Relaxed structures: In3Ga5P2As6

Shear strain was applied to In3Ga5P2As6 between [1-100] and [0001]. The strain is the decrease of the right angle between them, in hundredths of a radian. Indices refer to the conventional cell of the ordered crystal (R3m). Only the atoms relaxed in the strained cells.

In3Ga5P2As6 (R3m), relaxed in r2SCANh:
{"group": "R3m", "cell": {"a": 4.072, "c": 80.341}, "sites": [["As", "3a", 0, 0, 0.0296], ["As", "3a", 0, 0, 0.1553], ["As", "3a", 0, 0, 0.4033], ["As", "3a", 0, 0, 0.5341], ["As", "3a", 0, 0, 0.7768], ["As", "3a", 0, 0, 0.9076], ["Ga", "3a", 0, 0, 0.3728], ["Ga", "3a", 0, 0, 0.6275], ["Ga", "3a", 0, 0, 0.7464], ["Ga", "3a", 0, 0, 0.8773], ["Ga", "3a", 0, 0, 0.9991], ["In", "3a", 0, 0, 0.1228], ["In", "3a", 0, 0, 0.2536], ["In", "3a", 0, 0, 0.5014], ["P", "3a", 0, 0, 0.2853], ["P", "3a", 0, 0, 0.657]]}

In3Ga5P2As6 (R3m), +1.2% shear strain between [1-100] and [0001], relaxed in r2SCAN:
{"group": "Cm", "cell": {"a": 7.073, "b": 4.084, "c": 26.896, "beta": 94.34}, "sites": [["As", "2a", 0.0908, 0, 0.2771], ["As", "2a", 0.0982, 0.5, 0.7902], ["As", "2a", 0.2248, 0, 0.6698], ["As", "2a", 0.3435, 0.5, 0.5342], ["As", "2a", 0.4641, 0, 0.3975], ["As", "2a", 0.4708, 0.5, 0.9111], ["Ga", "2a", 0.001, 0, 0.0027], ["Ga", "2a", 0.1217, 0, 0.3681], ["Ga", "2a", 0.1284, 0.5, 0.8817], ["Ga", "2a", 0.2557, 0, 0.7608], ["Ga", "2a", 0.3711, 0, 0.1173], ["In", "2a", 0.2459, 0.5, 0.2391], ["In", "2a", 0.38, 0.5, 0.6318], ["In", "2a", 0.4986, 0, 0.4959], ["P", "2a", 0.2127, 0.5, 0.1438], ["P", "2a", 0.3426, 0, 0.029]]}

In3Ga5P2As6 (R3m), +1.2% shear strain between [1-100] and [0001], relaxed in PBEsol:
{"group": "Cm", "cell": {"a": 7.057, "b": 4.074, "c": 26.825, "beta": 94.34}, "sites": [["As", "2a", 0.0908, 0, 0.2769], ["As", "2a", 0.098, 0.5, 0.7903], ["As", "2a", 0.2244, 0, 0.6698], ["As", "2a", 0.3433, 0.5, 0.5341], ["As", "2a", 0.4643, 0, 0.3974], ["As", "2a", 0.4708, 0.5, 0.9113], ["Ga", "2a", 0.0013, 0, 0.0031], ["Ga", "2a", 0.122, 0, 0.368], ["Ga", "2a", 0.1285, 0.5, 0.882], ["Ga", "2a", 0.2557, 0, 0.761], ["Ga", "2a", 0.3713, 0, 0.1176], ["In", "2a", 0.246, 0.5, 0.2387], ["In", "2a", 0.3796, 0.5, 0.6316], ["In", "2a", 0.4985, 0, 0.4956], ["P", "2a", 0.2128, 0.5, 0.1437], ["P", "2a", 0.3428, 0, 0.0292]]}

In3Ga5P2As6 (R3m), +1.2% shear strain between [1-100] and [0001], relaxed in HSE06:
{"group": "Cm", "cell": {"a": 7.082, "b": 4.089, "c": 26.945, "beta": 94.34}, "sites": [["As", "2a", 0.0908, 0, 0.2771], ["As", "2a", 0.0979, 0.5, 0.7899], ["As", "2a", 0.2245, 0, 0.6693], ["As", "2a", 0.3436, 0.5, 0.534], ["As", "2a", 0.4642, 0, 0.3978], ["As", "2a", 0.4707, 0.5, 0.9111], ["Ga", "2a", 0.0011, 0, 0.0028], ["Ga", "2a", 0.1218, 0, 0.3682], ["Ga", "2a", 0.1283, 0.5, 0.8816], ["Ga", "2a", 0.2555, 0, 0.7604], ["Ga", "2a", 0.3713, 0, 0.1176], ["In", "2a", 0.246, 0.5, 0.2392], ["In", "2a", 0.3798, 0.5, 0.6315], ["In", "2a", 0.4987, 0, 0.4959], ["P", "2a", 0.213, 0.5, 0.1442], ["P", "2a", 0.3427, 0, 0.0293]]}

In3Ga5P2As6 (R3m), +1.2% shear strain between [1-100] and [0001], relaxed in r2SCANh:
{"group": "Cm", "cell": {"a": 7.053, "b": 4.072, "c": 26.855, "beta": 94.33}, "sites": [["As", "2a", 0.0908, 0, 0.2772], ["As", "2a", 0.0981, 0.5, 0.7901], ["As", "2a", 0.2249, 0, 0.6697], ["As", "2a", 0.3435, 0.5, 0.5342], ["As", "2a", 0.4641, 0, 0.3977], ["As", "2a", 0.4708, 0.5, 0.9111], ["Ga", "2a", 0.001, 0, 0.0026], ["Ga", "2a", 0.1216, 0, 0.3682], ["Ga", "2a", 0.1283, 0.5, 0.8816], ["Ga", "2a", 0.2557, 0, 0.7607], ["Ga", "2a", 0.3711, 0, 0.1174], ["In", "2a", 0.246, 0.5, 0.2391], ["In", "2a", 0.3801, 0.5, 0.6317], ["In", "2a", 0.4986, 0, 0.4959], ["P", "2a", 0.2128, 0.5, 0.144], ["P", "2a", 0.3426, 0, 0.0291]]}

In3Ga5P2As6 (R3m), +2.4% shear strain between [1-100] and [0001], relaxed in r2SCAN:
{"group": "Cm", "cell": {"a": 7.074, "b": 4.084, "c": 26.869, "beta": 93.66}, "sites": [["As", "2a", 0.089, 0, 0.2771], ["As", "2a", 0.0998, 0.5, 0.7902], ["As", "2a", 0.2265, 0, 0.6698], ["As", "2a", 0.3422, 0.5, 0.5342], ["As", "2a", 0.4623, 0, 0.3975], ["As", "2a", 0.4713, 0.5, 0.9111], ["Ga", "2a", 0.0012, 0, 0.0027], ["Ga", "2a", 0.1205, 0, 0.3681], ["Ga", "2a", 0.1296, 0.5, 0.8817], ["Ga", "2a", 0.258, 0, 0.7608], ["Ga", "2a", 0.3697, 0, 0.1173], ["In", "2a", 0.2453, 0.5, 0.2391], ["In", "2a", 0.3829, 0.5, 0.6318], ["In", "2a", 0.4985, 0, 0.4959], ["P", "2a", 0.2108, 0.5, 0.1438], ["P", "2a", 0.3423, 0, 0.029]]}

In3Ga5P2As6 (R3m), +2.4% shear strain between [1-100] and [0001], relaxed in PBEsol:
{"group": "Cm", "cell": {"a": 7.057, "b": 4.074, "c": 26.798, "beta": 93.66}, "sites": [["As", "2a", 0.0888, 0, 0.2769], ["As", "2a", 0.0999, 0.5, 0.7903], ["As", "2a", 0.2262, 0, 0.6697], ["As", "2a", 0.3419, 0.5, 0.5341], ["As", "2a", 0.4622, 0, 0.3974], ["As", "2a", 0.4715, 0.5, 0.9113], ["Ga", "2a", 0.0016, 0, 0.0031], ["Ga", "2a", 0.1206, 0, 0.368], ["Ga", "2a", 0.1299, 0.5, 0.882], ["Ga", "2a", 0.2583, 0, 0.761], ["Ga", "2a", 0.3698, 0, 0.1176], ["In", "2a", 0.2452, 0.5, 0.2387], ["In", "2a", 0.3827, 0.5, 0.6316], ["In", "2a", 0.4983, 0, 0.4956], ["P", "2a", 0.2107, 0.5, 0.1437], ["P", "2a", 0.3424, 0, 0.0292]]}

In3Ga5P2As6 (R3m), +2.4% shear strain between [1-100] and [0001], relaxed in HSE06:
{"group": "Cm", "cell": {"a": 7.082, "b": 4.089, "c": 26.918, "beta": 93.65}, "sites": [["As", "2a", 0.0892, 0, 0.2771], ["As", "2a", 0.0992, 0.5, 0.7899], ["As", "2a", 0.226, 0, 0.6693], ["As", "2a", 0.3424, 0.5, 0.534], ["As", "2a", 0.4625, 0, 0.3978], ["As", "2a", 0.4711, 0.5, 0.9111], ["Ga", "2a", 0.0013, 0, 0.0028], ["Ga", "2a", 0.1208, 0, 0.3682], ["Ga", "2a", 0.1294, 0.5, 0.8816], ["Ga", "2a", 0.2575, 0, 0.7604], ["Ga", "2a", 0.3701, 0, 0.1176], ["In", "2a", 0.2456, 0.5, 0.2392], ["In", "2a", 0.3825, 0.5, 0.6315], ["In", "2a", 0.4987, 0, 0.4959], ["P", "2a", 0.2112, 0.5, 0.1442], ["P", "2a", 0.3424, 0, 0.0293]]}

In3Ga5P2As6 (R3m), +2.4% shear strain between [1-100] and [0001], relaxed in r2SCANh:
{"group": "Cm", "cell": {"a": 7.054, "b": 4.072, "c": 26.828, "beta": 93.65}, "sites": [["As", "2a", 0.0891, 0, 0.2772], ["As", "2a", 0.0996, 0.5, 0.7901], ["As", "2a", 0.2266, 0, 0.6697], ["As", "2a", 0.3423, 0.5, 0.5342], ["As", "2a", 0.4623, 0, 0.3977], ["As", "2a", 0.4712, 0.5, 0.911], ["Ga", "2a", 0.0011, 0, 0.0026], ["Ga", "2a", 0.1205, 0, 0.3682], ["Ga", "2a", 0.1295, 0.5, 0.8816], ["Ga", "2a", 0.2579, 0, 0.7607], ["Ga", "2a", 0.3697, 0, 0.1174], ["In", "2a", 0.2455, 0.5, 0.2391], ["In", "2a", 0.383, 0.5, 0.6317], ["In", "2a", 0.4986, 0, 0.4959], ["P", "2a", 0.2109, 0.5, 0.144], ["P", "2a", 0.3422, 0, 0.0291]]}

In3Ga5P2As6 (R3m), +3.6% shear strain between [1-100] and [0001], relaxed in r2SCAN:
{"group": "Cm", "cell": {"a": 7.074, "b": 4.084, "c": 26.843, "beta": 92.97}, "sites": [["As", "2a", 0.0872, 0, 0.2771], ["As", "2a", 0.1014, 0.5, 0.7901], ["As", "2a", 0.2282, 0, 0.6698], ["As", "2a", 0.3409, 0.5, 0.5342], ["As", "2a", 0.4604, 0, 0.3976], ["As", "2a", 0.4719, 0.5, 0.9111], ["Ga", "2a", 0.0014, 0, 0.0027], ["Ga", "2a", 0.1193, 0, 0.3681], ["Ga", "2a", 0.1309, 0.5, 0.8817], ["Ga", "2a", 0.2604, 0, 0.7608], ["Ga", "2a", 0.3683, 0, 0.1173], ["In", "2a", 0.2447, 0.5, 0.239], ["In", "2a", 0.3858, 0.5, 0.6317], ["In", "2a", 0.4983, 0, 0.4959], ["P", "2a", 0.2088, 0.5, 0.1438], ["P", "2a", 0.342, 0, 0.029]]}

In3Ga5P2As6 (R3m), +3.6% shear strain between [1-100] and [0001], relaxed in PBEsol:
{"group": "Cm", "cell": {"a": 7.058, "b": 4.074, "c": 26.773, "beta": 92.98}, "sites": [["As", "2a", 0.0869, 0, 0.2769], ["As", "2a", 0.1015, 0.5, 0.7903], ["As", "2a", 0.2278, 0, 0.6697], ["As", "2a", 0.3406, 0.5, 0.5341], ["As", "2a", 0.4604, 0, 0.3974], ["As", "2a", 0.4721, 0.5, 0.9113], ["Ga", "2a", 0.0018, 0, 0.0031], ["Ga", "2a", 0.1195, 0, 0.368], ["Ga", "2a", 0.1313, 0.5, 0.882], ["Ga", "2a", 0.2607, 0, 0.761], ["Ga", "2a", 0.3684, 0, 0.1176], ["In", "2a", 0.2445, 0.5, 0.2387], ["In", "2a", 0.3855, 0.5, 0.6315], ["In", "2a", 0.4982, 0, 0.4956], ["P", "2a", 0.2087, 0.5, 0.1437], ["P", "2a", 0.3421, 0, 0.0292]]}

In3Ga5P2As6 (R3m), +3.6% shear strain between [1-100] and [0001], relaxed in r2SCAN+D4:
{"group": "Cm", "cell": {"a": 7.046, "b": 4.067, "c": 26.749, "beta": 92.97}, "sites": [["As", "2a", 0.087, 0, 0.2771], ["As", "2a", 0.1018, 0.5, 0.7903], ["As", "2a", 0.2288, 0, 0.67], ["As", "2a", 0.3406, 0.5, 0.5343], ["As", "2a", 0.46, 0, 0.3975], ["As", "2a", 0.4721, 0.5, 0.9111], ["Ga", "2a", 0.0014, 0, 0.0027], ["Ga", "2a", 0.119, 0, 0.3681], ["Ga", "2a", 0.1312, 0.5, 0.8818], ["Ga", "2a", 0.2609, 0, 0.761], ["Ga", "2a", 0.368, 0, 0.1173], ["In", "2a", 0.2445, 0.5, 0.2388], ["In", "2a", 0.3865, 0.5, 0.6318], ["In", "2a", 0.498, 0, 0.4958], ["P", "2a", 0.2084, 0.5, 0.1436], ["P", "2a", 0.3418, 0, 0.0289]]}

In3Ga5P2As6 (R3m), +3.6% shear strain between [1-100] and [0001], relaxed in HSE06:
{"group": "Cm", "cell": {"a": 7.083, "b": 4.089, "c": 26.892, "beta": 92.97}, "sites": [["As", "2a", 0.0877, 0, 0.2771], ["As", "2a", 0.1006, 0.5, 0.7899], ["As", "2a", 0.2275, 0, 0.6692], ["As", "2a", 0.3413, 0.5, 0.534], ["As", "2a", 0.4608, 0, 0.3978], ["As", "2a", 0.4716, 0.5, 0.9111], ["Ga", "2a", 0.0014, 0, 0.0028], ["Ga", "2a", 0.1197, 0, 0.3682], ["Ga", "2a", 0.1306, 0.5, 0.8816], ["Ga", "2a", 0.2596, 0, 0.7604], ["Ga", "2a", 0.3688, 0, 0.1177], ["In", "2a", 0.2452, 0.5, 0.2392], ["In", "2a", 0.3851, 0.5, 0.6314], ["In", "2a", 0.4988, 0, 0.4959], ["P", "2a", 0.2094, 0.5, 0.1442], ["P", "2a", 0.342, 0, 0.0293]]}

In3Ga5P2As6 (R3m), +3.6% shear strain between [1-100] and [0001], relaxed in r2SCANh:
{"group": "Cm", "cell": {"a": 7.054, "b": 4.072, "c": 26.802, "beta": 92.97}, "sites": [["As", "2a", 0.0874, 0, 0.2772], ["As", "2a", 0.1011, 0.5, 0.7901], ["As", "2a", 0.2283, 0, 0.6697], ["As", "2a", 0.3411, 0.5, 0.5342], ["As", "2a", 0.4604, 0, 0.3977], ["As", "2a", 0.4718, 0.5, 0.911], ["Ga", "2a", 0.0013, 0, 0.0026], ["Ga", "2a", 0.1193, 0, 0.3682], ["Ga", "2a", 0.1308, 0.5, 0.8816], ["Ga", "2a", 0.2601, 0, 0.7606], ["Ga", "2a", 0.3683, 0, 0.1174], ["In", "2a", 0.245, 0.5, 0.2391], ["In", "2a", 0.3859, 0.5, 0.6316], ["In", "2a", 0.4985, 0, 0.4959], ["P", "2a", 0.2089, 0.5, 0.144], ["P", "2a", 0.3418, 0, 0.0291]]}
